Crystal record: MnFeCo2P2 (Pmn21)

This crystal was modelled from MnCoP (Pnma) by replacing 50% of the Mn by Fe in an ordered pattern.

Method
The geometry is from PBEsol (VASP, 500 eV cutoff) under symmetry constraints. Single-point runs followed with r2SCAN (VASP). Values from the machine-learned potential SevenNet-l3i5 follow a separate relaxation.

Computing times, on virtual CPUs of a shared server
Method | k-points | One run
PBEsol (VASP) | 5×9×5 | 2 min on 6 CPUs
r2SCAN (VASP) | 5×9×5 | 5.3 min on 12 CPUs
SevenNet-l3i5 | n/a | under 1 s on 1 CPU
One run is the wall time to compute the 12-atom cell from scratch, at fixed geometry with those k-points, plus any analysis of its bands, orbitals and charges, which differs between methods.

The density of states is a broadened average over interpolated bands, and can be 20% or more from the value at the Fermi level itself. The formation energy's elemental references include antiferromagnetic fcc Mn and orthorhombic P. The spins were started parallel, and another order may lie lower.

Structure
{"space_group": "Pmn21 (No. 31)", "abc_angstrom": [3.436, 5.711, 6.516], "angles": [90, 90, 90], "sites": [["P", "2a", 0, 0.9909, 0.1264], ["P", "2a", 0, 0.4853, 0.3762], ["Fe", "2a", 0, 0.7188, 0.6624], ["Mn", "2a", 0, 0.2216, 0.8329], ["Co", "2a", 0, 0.6095, 0.0653], ["Co", "2a", 0, 0.1071, 0.4368]]}

Properties
Formation energy (eV/atom): PBEsol gives −0.689, SevenNet-l3i5 gives −0.607
Spin moment per atom (μB): PBEsol gives 0.82, r2SCAN gives 0.88
Volume per atom (Å³): PBEsol gives 10.66, SevenNet-l3i5 gives 11.04
Bulk modulus (GPa): SevenNet-l3i5 gives 133
Density of states within 0.4 eV of E_F (states/eV per atom): PBEsol gives 0.63, r2SCAN gives 0.40

It has no band gap in PBEsol, and the states at the Fermi level are mainly Fe d, Co d and Mn d.

Stability
At 0 K, SevenNet-l3i5 finds no imaginary vibration in a supercell of 24 atoms. Its PBEsol energy of mixing from MnCoP and FeCoP in the Pnma structure is +3 meV/atom.